Relaxed structures: Ba8Au2P

Films of Ba8Au2P were cut with (001), (010), (100) or (110) faces. Each has the bulk's composition, and bare surfaces. Indices refer to the conventional cell of the ordered crystal (C2/m). The in-plane lattice was held at the bulk's, and all atoms relaxed.

The (001) surface of Ba8Au2P (C2/m), 14.8 Å film, relaxed in r2SCAN:
22
Lattice="8.7048 0.0693 0 -2.7662 8.2538 0 0 0 27.2774" pbc="T T F"
Ba 8.578 0.16 7.73
Ba 2.156 4.742 7.884
Ba 4.264 0.748 8.062
Ba 6.619 4.048 8.062
Au -0.359 6.536 8.591
P 6.732 1.477 9.862
Ba 0.528 2.283 11.608
Ba 3.951 7.081 11.608
Ba -0.323 6.511 11.745
Ba 4.731 2.905 11.774
Au 2.304 4.636 13.385
Au -2.327 7.941 13.893
Ba 6.717 1.488 15.504
Ba 0.3 6.066 15.532
Ba 2.215 2.04 15.669
Ba 4.731 5.565 15.669
P 4.716 2.916 17.415
Au 0.336 6.04 18.686
Ba 4.829 0.345 19.215
Ba 7.184 3.645 19.215
Ba -2.179 7.835 19.393
Ba 2.87 4.233 19.548

The (001) surface of Ba8Au2P (C2/m), 14.8 Å film, relaxed in PBEsol:
22
Lattice="8.551 -0.0019 0 -2.7835 8.0853 0 0 0 27.2774" pbc="T T F"
Ba 8.231 0.227 7.746
Ba 1.882 4.756 8.13
Ba 4.007 0.863 8.258
Ba 6.255 4.014 8.258
Au -0.649 6.562 8.736
P 6.528 1.441 9.978
Ba 0.556 2.165 11.587
Ba 3.901 6.853 11.587
Ba -0.337 6.34 11.801
Ba 4.62 2.803 11.934
Au 2.19 4.537 13.374
Au -2.313 7.749 13.903
Ba 6.591 1.396 15.344
Ba 0.214 5.947 15.476
Ba 2.105 2.036 15.69
Ba 4.527 5.431 15.69
P 4.683 2.758 17.3
Au 0.526 5.724 18.542
Ba 4.956 0.185 19.02
Ba 7.205 3.337 19.02
Ba -2.006 7.53 19.147
Ba 2.981 3.972 19.532

The (010) surface of Ba8Au2P (C2/m), 9.9 Å film, relaxed in r2SCAN:
22
Lattice="13.8919 -0.0987 0 -2.0773 7.7791 0 0 0 22.068" pbc="T T F"
Ba 8.257 2.744 6.4
Ba 3.557 4.936 6.4
P 5.907 3.84 8.042
Ba 0.172 2.334 8.444
Ba 11.642 5.347 8.444
Ba 4.635 0.951 8.548
Ba 7.18 6.729 8.548
Au 10.663 2.184 8.681
Au 1.152 5.497 8.681
Ba 8.103 3.039 10.483
Ba 3.712 4.641 10.483
Ba 11.697 0.702 11.585
Ba 0.118 6.978 11.585
Au 9.136 1.558 13.387
Au 2.678 6.123 13.387
Ba 1.272 2.889 13.52
Ba 10.542 4.791 13.52
Ba 5.735 1.507 13.624
Ba 6.08 6.174 13.624
P 0 0 14.027
Ba 11.542 0.997 15.668
Ba 0.273 6.683 15.668

The (010) surface of Ba8Au2P (C2/m), 9.9 Å film, relaxed in PBEsol:
22
Lattice="13.6962 0.0003 0 -1.9943 7.5456 0 0 0 22.068" pbc="T T F"
Ba 8.203 2.724 6.5
Ba 3.498 4.822 6.5
P 5.851 3.773 8.06
Ba 0.239 2.261 8.556
Ba 11.462 5.285 8.556
Ba 4.64 0.942 8.672
Au 10.555 2.182 8.746
Au 1.147 5.364 8.746
Ba 7.062 6.604 8.672
Ba 8.019 3.046 10.502
Ba 3.683 4.5 10.502
Ba 11.529 0.728 11.566
Ba 0.173 6.818 11.566
Au 8.992 1.591 13.322
Au 2.71 5.955 13.322
Ba 1.211 2.831 13.396
Ba 10.491 4.715 13.396
Ba 5.612 1.512 13.512
Ba 6.09 6.034 13.512
P 0 0 14.008
Ba 11.344 1.049 15.568
Ba 0.358 6.497 15.568

The (100) surface of Ba8Au2P (C2/m), 13.2 Å film, relaxed in r2SCAN:
22
Lattice="10.2245 0 0 0 8.0517 0 0 0 24.5936" pbc="T T F"
Ba 0 0.538 6.822
Ba 5.112 0.421 6.904
Ba 2.643 4.743 7.079
Ba 7.582 4.743 7.079
Au 0 6.039 8.635
P 5.112 5.968 8.603
Ba 0 3.346 10.393
Ba 2.617 7.416 10.425
Ba 7.607 7.416 10.425
Ba 5.112 3.466 10.534
Au 0 0.688 12.244
Au 5.112 0.704 12.35
Ba 0 5.977 14.06
Ba 2.495 2.027 14.168
Ba 7.729 2.027 14.168
Ba 5.112 6.097 14.201
Au 5.112 3.404 15.959
P 0 3.475 15.991
Ba 2.469 4.7 17.515
Ba 7.755 4.7 17.515
Ba 0 0.971 17.689
Ba 5.112 0.853 17.772

The (110) surface of Ba8Au2P (C2/m), 15.9 Å film, relaxed in r2SCAN:
22
Lattice="8.0517 0.0161 0 -2.2029 8.4214 0 0 0 27.7653" pbc="T T F"
Ba 3.054 6.35 6.573
Ba 4.275 2.217 7.064
Au 0.619 7.897 7.744
Ba 0.057 0.98 8.602
Ba -0.749 5.314 9.156
P 5.753 2.683 9.724
Ba 2.057 8.36 10.59
Ba 3.234 4.13 10.894
Au 0.727 5.793 12.399
Ba 7.116 2.89 12.645
Ba 5.915 7.171 13.086
Ba 1.339 8.34 14.679
Ba 2.341 4.199 15.12
Au 0.679 1.28 15.366
Ba 6.224 2.96 16.871
Ba 5.198 7.151 17.175
P 3.705 4.407 18.042
Ba 2.155 1.76 18.609
Ba 1.348 6.093 19.164
Au -1.416 7.598 20.021
Ba 5.182 4.872 20.701
Ba 6.403 0.74 21.192

The (110) surface of Ba8Au2P (C2/m), 15.9 Å film, relaxed in PBEsol:
22
Lattice="7.8047 -0.0003 0 -2.1523 8.2757 0 0 0 27.7653" pbc="T T F"
Ba 4.294 1.919 7.021
Ba 3.269 5.983 7.074
Au 0.7 7.566 7.829
Ba 0.249 0.94 8.829
Ba -0.646 5.18 9.375
P 5.575 2.581 9.632
Ba 2.107 8.102 10.626
Ba 3.161 3.862 11.038
Au 0.74 5.652 12.466
Ba 6.904 2.755 12.64
Ba 5.694 6.944 13.146
Ba 3.46 0 14.619
Ba 2.249 4.189 15.126
Au 0.608 1.292 15.299
Ba 5.992 3.082 16.727
Ba 4.894 7.118 17.139
P 3.578 4.363 18.133
Ba 1.994 1.765 18.39
Ba 1.1 6.005 18.937
Au -1.504 7.654 19.936
Ba 5.885 0.961 20.691
Ba 4.86 5.025 20.744
